Relaxed structures: Al3B2As3Sb2

In Al3B2As3Sb2 at 4 GPa, every Sb atom was replaced by N or Bi. Each began in the structure of Al3B2As3Sb2, and the atoms and the lattice relaxed at 4 GPa within its symmetry.

Al3B2As3N2 (R3m), at 4 GPa, relaxed in PBE (VASP):
{"group": "R3m", "cell": {"a": 3.274, "c": 45.049}, "sites": [["Al", "3a", 0, 0, 0.2109], ["Al", "3a", 0, 0, 0.5968], ["Al", "3a", 0, 0, 0.7902], ["As", "3a", 0, 0, 0.1558], ["As", "3a", 0, 0, 0.7362], ["As", "3a", 0, 0, 0.9618], ["B", "3a", 0, 0, 0.0072], ["B", "3a", 0, 0, 0.3854], ["N", "3a", 0, 0, 0.3511], ["N", "3a", 0, 0, 0.5547]]}

Al3B2As3Bi2 (R3m), at 4 GPa, relaxed in PBE (VASP):
{"group": "R3m", "cell": {"a": 3.901, "c": 49.103}, "sites": [["Al", "3a", 0, 0, 0.2066], ["Al", "3a", 0, 0, 0.3913], ["Al", "3a", 0, 0, 0.8065], ["As", "3a", 0, 0, 0.0404], ["As", "3a", 0, 0, 0.2563], ["As", "3a", 0, 0, 0.8555], ["B", "3a", 0, 0, 0.6007], ["B", "3a", 0, 0, 0.9981], ["Bi", "3a", 0, 0, 0.4461], ["Bi", "3a", 0, 0, 0.6487]]}
